Relaxed structures: NiSiO3

One point defect at a time was put into NiSiO3: O vacancy (site 1 of 3); O vacancy (site 3 of 3); Ni vacancy (4-fold site). The perfect cell has 40 atoms. Its lattice was held, and the atoms relaxed.

NiSiO3 (C2/c), spin-polarized, relaxed in PBEsol:
{"group": "C2/c", "cell": {"a": 9.951, "b": 8.748, "c": 5.279, "beta": 112.9}, "sites": [["Ni", "4e", 0, 0.0947, 0.25], ["Ni", "4e", 0, 0.2545, 0.75], ["O", "8f", 0.1144, 0.0902, 0.6636], ["O", "8f", 0.1232, 0.2481, 0.1535], ["O", "8f", 0.1507, 0.4718, 0.8779], ["Si", "8f", 0.2067, 0.4093, 0.1981]]}

NiSiO3 (C2/c), spin-polarized, relaxed in r2SCAN:
{"group": "C2/c", "cell": {"a": 9.975, "b": 8.763, "c": 5.288, "beta": 112.63}, "sites": [["Ni", "4e", 0, 0.0948, 0.25], ["Ni", "4e", 0, 0.255, 0.75], ["O", "8f", 0.1169, 0.0912, 0.6647], ["O", "8f", 0.1231, 0.25, 0.1536], ["O", "8f", 0.1513, 0.4745, 0.8843], ["Si", "8f", 0.2064, 0.4098, 0.2009]]}

A neutral O vacancy (site 1 of 3) in NiSiO3 (C2/c), 40-atom cell, spin-polarized, relaxed in HSE06 (doubtful: the run may have ended in a false, metastable or unconverged electronic or spin state):
39
Lattice="-2.9697 -4.4068 -4.8824 -2.9697 4.4068 -4.8824 7.0398 -4.4068 -4.9205" pbc="T T T"
Ni 0.61 -3.559 -13.442
Ni -0.099 -2.5 -11.045
Si 2.239 -3.501 -10.855
O 3.07 -2.155 -10.506
O 2.294 -4.298 -9.395
O -2.668 0.158 -9.307
O 0.103 -2.256 -9.117
O -0.057 -5.305 -8.99
O -5.113 -0.798 -9.004
Si 0.732 -0.803 -8.795
Ni -1.444 -3.526 -8.559
Ni 3.549 -2.208 -8.586
Si 1.446 -5.223 -8.347
Si -3.624 -0.74 -8.335
O 2.224 -0.776 -8.116
O 2.226 -6.6 -7.997
O -2.875 -2.121 -8.006
O 4.77 -4.231 -7.849
O -0.233 0.063 -7.81
O 1.344 -4.463 -6.916
O -3.823 -0.001 -6.899
O -1.112 -3.594 -6.564
O 3.981 -2.177 -6.641
O -1.027 2.152 -6.606
Si 4.697 -3.581 -6.337
Si -0.295 0.754 -6.323
Ni -2.443 -2.181 -6.071
Ni 2.501 -0.912 -6.101
Si 0.391 -3.61 -5.933
O 6.193 -3.571 -5.695
O 1.202 0.758 -5.672
O 1.067 -2.193 -5.612
O 3.761 -4.477 -5.362
O -1.262 -0.185 -5.385
O -2.037 -2.205 -4.116
Si -1.335 -0.788 -3.858
Ni 1.499 -2.226 -3.665
O 0.165 -0.787 -3.227
Ni 0.496 -0.859 -1.229

A neutral O vacancy (site 1 of 3) in NiSiO3 (C2/c), 40-atom cell, spin-polarized, relaxed in PBEsol:
39
Lattice="-2.9459 -4.3738 -4.8477 -2.9459 4.3738 -4.8477 7.0047 -4.3738 -4.8986" pbc="T T T"
Ni 0.6 -3.54 -13.348
Ni 0.029 -2.697 -11.02
Si 2.235 -3.458 -10.737
O 3.061 -2.095 -10.4
O 2.319 -4.318 -9.316
O -2.632 0.238 -9.205
O 0.174 -2.327 -9.134
O -5.08 -0.77 -8.957
O -0.08 -5.248 -8.931
Si 0.761 -0.837 -8.782
Ni -1.428 -3.511 -8.511
Ni 3.579 -2.171 -8.495
Si 1.439 -5.223 -8.269
Si -3.585 -0.713 -8.263
O 2.258 -0.759 -8.072
O 2.204 -6.631 -7.912
O -2.824 -2.101 -7.944
O 4.732 -4.115 -7.836
O -0.246 -0.05 -7.767
O 1.355 -4.466 -6.833
O -3.814 0.026 -6.831
O 4.012 -2.058 -6.563
O -1.045 2.126 -6.614
O -1.121 -3.576 -6.534
Si 4.689 -3.499 -6.295
Si -0.318 0.713 -6.316
Ni 2.497 -0.804 -6.075
Ni -2.401 -2.148 -6.007
Si 0.398 -3.558 -5.901
O 6.211 -3.557 -5.673
O 1.062 -2.116 -5.63
O 1.173 0.757 -5.626
O -1.31 -0.228 -5.383
O 3.735 -4.4 -5.342
O -2.047 -2.211 -4.042
Si -1.352 -0.772 -3.826
Ni 1.453 -2.199 -3.693
O 0.169 -0.755 -3.205
Ni 0.495 -0.843 -1.227

A neutral O vacancy (site 1 of 3) in NiSiO3 (C2/c), 40-atom cell, spin-polarized, relaxed in r2SCAN (doubtful: the run may have ended in a false, metastable or unconverged electronic or spin state):
39
Lattice="-2.9656 -4.3817 -4.8732 -2.9656 4.3817 -4.8732 7.0095 -4.3817 -4.8987" pbc="T T T"
Ni 0.576 -3.559 -13.414
Ni -0.02 -2.621 -11.041
Si 2.224 -3.469 -10.79
O 3.049 -2.119 -10.454
O 2.292 -4.31 -9.364
O -2.66 0.204 -9.272
O 0.131 -2.296 -9.123
O -0.079 -5.27 -8.953
O -5.101 -0.789 -8.996
Si 0.722 -0.821 -8.787
Ni -1.449 -3.516 -8.543
Ni 3.55 -2.198 -8.533
Si 1.431 -5.22 -8.308
Si -3.614 -0.719 -8.318
O 2.216 -0.774 -8.103
O 2.197 -6.61 -7.959
O -2.86 -2.098 -7.988
O 4.723 -4.162 -7.829
O -0.263 -0.003 -7.782
O 1.346 -4.445 -6.886
O -3.84 0.025 -6.89
O 3.982 -2.107 -6.588
O -1.049 2.134 -6.612
O -1.119 -3.572 -6.549
Si 4.67 -3.529 -6.303
Si -0.325 0.731 -6.318
Ni 2.487 -0.839 -6.085
Ni -2.431 -2.146 -6.046
Si 0.391 -3.572 -5.927
O 6.179 -3.551 -5.683
O 1.054 -2.143 -5.631
O 1.163 0.755 -5.649
O -1.311 -0.201 -5.382
O 3.728 -4.422 -5.336
O -2.051 -2.204 -4.077
Si -1.359 -0.776 -3.841
Ni 1.466 -2.22 -3.68
O 0.149 -0.769 -3.224
Ni 0.497 -0.841 -1.232

A neutral O vacancy (site 3 of 3) in NiSiO3 (C2/c), 40-atom cell, spin-polarized, relaxed in HSE06:
39
Lattice="-2.9697 -4.4068 -4.8824 -2.9697 4.4068 -4.8824 7.0398 -4.4068 -4.9205" pbc="T T T"
Ni 0.628 -3.495 -13.496
O 0.978 -3.587 -11.487
Ni -0.434 -2.233 -11.015
Si 2.44 -3.627 -10.781
O 3.166 -2.232 -10.493
O 2.309 -4.258 -9.279
O -2.664 0.242 -9.233
O 0.025 -2.219 -9.089
O -0.101 -5.257 -8.966
O -5.082 -0.742 -8.967
Si 0.698 -0.806 -8.729
Ni -1.413 -3.582 -8.57
Ni 3.588 -2.188 -8.545
Si 1.396 -5.222 -8.336
Si -3.586 -0.764 -8.333
O 2.139 -6.614 -8.077
O -2.879 -2.186 -8.146
O 2.213 -0.788 -8.127
O 4.816 -4.134 -7.921
O -0.288 -0.055 -7.651
O 1.31 -4.604 -6.809
O -3.629 -0.193 -6.78
O -1.104 -3.631 -6.554
O 3.987 -2.185 -6.595
O -1.127 2.042 -6.559
Si 4.693 -3.602 -6.349
Ni -2.489 -2.215 -6.221
Ni 2.537 -0.848 -6.119
Si -0.395 0.657 -6.139
Si 0.385 -3.605 -5.902
O 6.198 -3.607 -5.72
O 1.184 0.775 -5.667
O 1.098 -2.199 -5.642
O 3.755 -4.503 -5.347
O -2.036 -1.954 -4.363
Si -1.249 -0.572 -4.069
Ni 1.482 -2.247 -3.652
O 0.175 -0.775 -3.262
Ni 0.496 -0.879 -1.234

A neutral O vacancy (site 3 of 3) in NiSiO3 (C2/c), 40-atom cell, spin-polarized, relaxed in PBEsol:
39
Lattice="-2.9459 -4.3738 -4.8477 -2.9459 4.3738 -4.8477 7.0047 -4.3738 -4.8986" pbc="T T T"
Ni 0.648 -3.486 -13.413
O 0.958 -3.577 -11.416
Ni -0.422 -2.215 -10.953
Si 2.432 -3.587 -10.698
O 3.141 -2.168 -10.435
O 2.314 -4.203 -9.18
O -2.635 0.286 -9.134
O 0.057 -2.247 -9.036
O -0.121 -5.212 -8.914
O -5.061 -0.729 -8.906
Si 0.715 -0.812 -8.687
Ni -1.395 -3.571 -8.519
Ni 3.589 -2.179 -8.494
Si 1.388 -5.199 -8.273
Si -3.555 -0.76 -8.26
O -2.845 -2.196 -8.104
O 2.245 -0.768 -8.079
O 2.117 -6.615 -8.044
O 4.798 -4.075 -7.907
O -0.292 -0.056 -7.624
O 1.306 -4.613 -6.726
O -3.585 -0.206 -6.694
O 3.998 -2.12 -6.55
O -1.117 -3.616 -6.519
O -1.123 2.047 -6.515
Si 4.687 -3.559 -6.323
Ni -2.457 -2.182 -6.186
Ni 2.537 -0.821 -6.088
Si -0.393 0.645 -6.105
Si 0.383 -3.566 -5.858
O 6.208 -3.586 -5.69
O 1.085 -2.137 -5.63
O 1.207 0.756 -5.635
O 3.736 -4.478 -5.344
O -2.022 -1.98 -4.322
Si -1.234 -0.578 -4.063
Ni 1.47 -2.241 -3.639
O 0.201 -0.769 -3.236
Ni 0.495 -0.857 -1.229

A neutral O vacancy (site 3 of 3) in NiSiO3 (C2/c), 40-atom cell, spin-polarized, relaxed in r2SCAN:
39
Lattice="-2.9656 -4.3817 -4.8732 -2.9656 4.3817 -4.8732 7.0095 -4.3817 -4.8987" pbc="T T T"
Ni 0.612 -3.489 -13.46
O 0.949 -3.571 -11.448
Ni -0.449 -2.2 -10.988
Si 2.416 -3.599 -10.744
O 3.129 -2.194 -10.472
O 2.296 -4.22 -9.233
O -2.661 0.26 -9.198
O 0.026 -2.229 -9.057
O -0.119 -5.226 -8.939
O -5.079 -0.738 -8.945
Si 0.686 -0.806 -8.707
Ni -1.418 -3.574 -8.55
Ni 3.567 -2.19 -8.519
Si 1.38 -5.201 -8.31
Si -3.582 -0.761 -8.31
O 2.112 -6.602 -8.068
O -2.877 -2.187 -8.138
O 2.206 -0.776 -8.11
O 4.782 -4.102 -7.903
O -0.308 -0.048 -7.641
O 1.3 -4.603 -6.772
O -3.618 -0.2 -6.752
O 3.977 -2.15 -6.564
O -1.113 -3.614 -6.535
O -1.132 2.048 -6.534
Si 4.67 -3.576 -6.328
Ni -2.484 -2.188 -6.21
Ni 2.526 -0.823 -6.102
Si -0.406 0.654 -6.122
Si 0.378 -3.581 -5.884
O 6.179 -3.589 -5.703
O 1.178 0.772 -5.657
O 1.086 -2.168 -5.645
O 3.726 -4.485 -5.339
O -2.036 -1.968 -4.343
Si -1.253 -0.577 -4.066
Ni 1.473 -2.251 -3.644
O 0.174 -0.776 -3.257
Ni 0.493 -0.859 -1.232

A neutral Ni vacancy (4-fold site) in NiSiO3 (C2/c), 40-atom cell, spin-polarized, relaxed in HSE06:
{"group": "C2", "cell": {"a": 11.429, "b": 8.814, "c": 10.01, "beta": 121.09}, "sites": [["Ni", "2a", 0, 0.4624, 0], ["Ni", "2b", 0, 0.6315, 0.5], ["Ni", "2b", 0, 0.9783, 0.5], ["Ni", "4c", 0.2401, 0.2575, 0.2276], ["Ni", "4c", 0.2471, 0.6195, 0.2495], ["O", "4c", 0.0481, 0.6238, 0.1718], ["O", "4c", 0.0541, 0.1275, 0.6779], ["O", "4c", 0.0548, 0.7849, 0.6719], ["O", "4c", 0.0602, 0.2916, 0.1771], ["O", "4c", 0.087, 0.3823, 0.4407], ["O", "4c", 0.09, 0.882, 0.9413], ["O", "4c", 0.1585, 0.3757, 0.8134], ["O", "4c", 0.1616, 0.8646, 0.3131], ["O", "4c", 0.2004, 0.6228, 0.5879], ["O", "4c", 0.2009, 0.9736, 0.578], ["O", "4c", 0.2043, 0.4571, 0.0907], ["O", "4c", 0.2246, 0.1385, 0.0717], ["Si", "4c", 0.0107, 0.7855, 0.2138], ["Si", "4c", 0.0122, 0.287, 0.7189], ["Si", "4c", 0.2362, 0.4646, 0.5342], ["Si", "4c", 0.2367, 0.9653, 0.0275]]}

A neutral Ni vacancy (4-fold site) in NiSiO3 (C2/c), 40-atom cell, spin-polarized, relaxed in PBEsol:
{"group": "C2", "cell": {"a": 11.345, "b": 8.748, "c": 9.951, "beta": 120.99}, "sites": [["Ni", "2a", 0, 0.4583, 0], ["Ni", "2b", 0, 0.623, 0.5], ["Ni", "2b", 0, 0.9709, 0.5], ["Ni", "4c", 0.2429, 0.2686, 0.2362], ["Ni", "4c", 0.2483, 0.6257, 0.2477], ["O", "4c", 0.0457, 0.7852, 0.6592], ["O", "4c", 0.0497, 0.622, 0.168], ["O", "4c", 0.0502, 0.2931, 0.1648], ["O", "4c", 0.0517, 0.1239, 0.6727], ["O", "4c", 0.0707, 0.3968, 0.424], ["O", "4c", 0.0755, 0.8974, 0.9239], ["O", "4c", 0.177, 0.8482, 0.3287], ["O", "4c", 0.1789, 0.3552, 0.8274], ["O", "4c", 0.2011, 0.6243, 0.5847], ["O", "4c", 0.2043, 0.9685, 0.5875], ["O", "4c", 0.2047, 0.4598, 0.0937], ["O", "4c", 0.2359, 0.1416, 0.0789], ["Si", "4c", 0.0166, 0.7842, 0.2217], ["Si", "4c", 0.022, 0.286, 0.7299], ["Si", "4c", 0.2288, 0.4634, 0.5248], ["Si", "4c", 0.2295, 0.9698, 0.0223]]}

A neutral Ni vacancy (4-fold site) in NiSiO3 (C2/c), 40-atom cell, spin-polarized, relaxed in r2SCAN:
{"group": "C2", "cell": {"a": 11.409, "b": 8.763, "c": 9.975, "beta": 121.18}, "sites": [["Ni", "2a", 0, 0.4593, 0], ["Ni", "2b", 0, 0.6235, 0.5], ["Ni", "2b", 0, 0.9713, 0.5], ["Ni", "4c", 0.2412, 0.2662, 0.2339], ["Ni", "4c", 0.2475, 0.6248, 0.2485], ["O", "4c", 0.0468, 0.6224, 0.1679], ["O", "4c", 0.0484, 0.7841, 0.6644], ["O", "4c", 0.0511, 0.1255, 0.6743], ["O", "4c", 0.0526, 0.2953, 0.1692], ["O", "4c", 0.077, 0.392, 0.4301], ["O", "4c", 0.0812, 0.8909, 0.9305], ["O", "4c", 0.1712, 0.3643, 0.8213], ["O", "4c", 0.1715, 0.8523, 0.3235], ["O", "4c", 0.2035, 0.6233, 0.5855], ["O", "4c", 0.2044, 0.9675, 0.5856], ["O", "4c", 0.205, 0.4604, 0.0911], ["O", "4c", 0.2278, 0.1406, 0.0753], ["Si", "4c", 0.0144, 0.7843, 0.2189], ["Si", "4c", 0.0189, 0.2871, 0.7253], ["Si", "4c", 0.2315, 0.9686, 0.0241], ["Si", "4c", 0.2322, 0.4632, 0.5282]]}
